C6H8As2O4 (P21/c)

C6H8As2O4 was built from C6H8N2O4 (P21/c) by replacing N by As.

We optimised the atoms and lattice with plane-wave r2SCAN+D3(BJ) in our DFT code, keeping the symmetry. For comparison we relaxed it with rVV10 (our DFT code).

Computing times, on virtual CPUs of a shared Intel Xeon server
Method | k-points | One run
r2SCAN+D3(BJ) (our DFT code) | 9×5×2 | 2.4 min on 4 CPUs
rVV10 (our DFT code) | 9×5×2 | 3.6 min on 2 CPUs
r2SCAN+D4 (our DFT code) | 9×5×2 | 4.1 min on 2 CPUs
M06-SX (VASP) | 5×3×1 | not given
HSE06+D3(BJ) (our DFT code) | 9×5×2 | 3 min on 16 CPUs
One run is the wall time to compute the 40-atom cell from scratch, at fixed geometry with those k-points, plus any analysis of its bands, orbitals and charges, which differs between methods.

An atom moved by 1.1 Å as the cell relaxed, so its bonds may not be those that it was built with. The cell's proportions changed by 27% as it relaxed. The formation energy's elemental references include diamond-cubic C. The density of states is a broadened average over interpolated bands, and can be 20% or more from the value at the Fermi level itself.

data_C6H8As2O4
_symmetry_space_group_name_H-M 'P21/c'
_symmetry_Int_Tables_number 14
_cell_length_a 3.192
_cell_length_b 8.071
_cell_length_c 16.733
_cell_angle_alpha 90
_cell_angle_beta 91.15
_cell_angle_gamma 90
loop_
_atom_site_label
_atom_site_fract_x
_atom_site_fract_y
_atom_site_fract_z
H1 0.3925 0.5459 0.0923
H2 0.5278 0.4228 0.2481
H3 0.0452 0.6868 0.3656
H4 0.0337 0.3946 0.3476
C1 0.5825 0.0145 0.2958
C2 0.0236 0.6085 0.418
C3 0.0185 0.4437 0.4078
As1 0.0043 0.7709 0.0153
O1 0.499 0.4634 0.1307
O2 0.2405 0.6422 0.2204

Formation energy (eV/atom): r2SCAN+D3(BJ) gives −0.313, rVV10 gives −0.339
Volume per atom (Å³): r2SCAN+D3(BJ) gives 10.78, rVV10 gives 11.00
Density of states within 0.4 eV of E_F (states/eV per atom): r2SCAN+D3(BJ) gives 0.03, rVV10 gives 0.04

It has no band gap in r2SCAN+D3(BJ), and the states at the Fermi level are mainly As p and C p. It has none in HSE06+D3(BJ) either.